Relaxed structures: BP

Hydrostatic pressure was applied to BP. The atoms and the lattice relaxed at each pressure.

BP (F-43m), at 3 GPa, relaxed in PBEsol (VASP):
{"group": "F-43m", "cell": {"a": 4.495}, "sites": [["B", "4a", 0, 0, 0], ["P", "4c", 0.25, 0.25, 0.25]]}

BP (F-43m), at 3 GPa, relaxed in PBE (GPAW):
{"group": "F-43m", "cell": {"a": 4.522}, "sites": [["B", "4a", 0, 0, 0], ["P", "4c", 0.25, 0.25, 0.25]]}

BP (F-43m), at 6 GPa, relaxed in PBEsol (VASP):
{"group": "F-43m", "cell": {"a": 4.471}, "sites": [["B", "4a", 0, 0, 0], ["P", "4c", 0.25, 0.25, 0.25]]}

BP (F-43m), at 6 GPa, relaxed in PBE (GPAW):
{"group": "F-43m", "cell": {"a": 4.497}, "sites": [["B", "4a", 0, 0, 0], ["P", "4c", 0.25, 0.25, 0.25]]}

BP (F-43m), at 12 GPa, relaxed in PBEsol (VASP):
{"group": "F-43m", "cell": {"a": 4.427}, "sites": [["B", "4a", 0, 0, 0], ["P", "4c", 0.25, 0.25, 0.25]]}

BP (F-43m), at 12 GPa, relaxed in PBE (GPAW):
{"group": "F-43m", "cell": {"a": 4.452}, "sites": [["B", "4a", 0, 0, 0], ["P", "4c", 0.25, 0.25, 0.25]]}
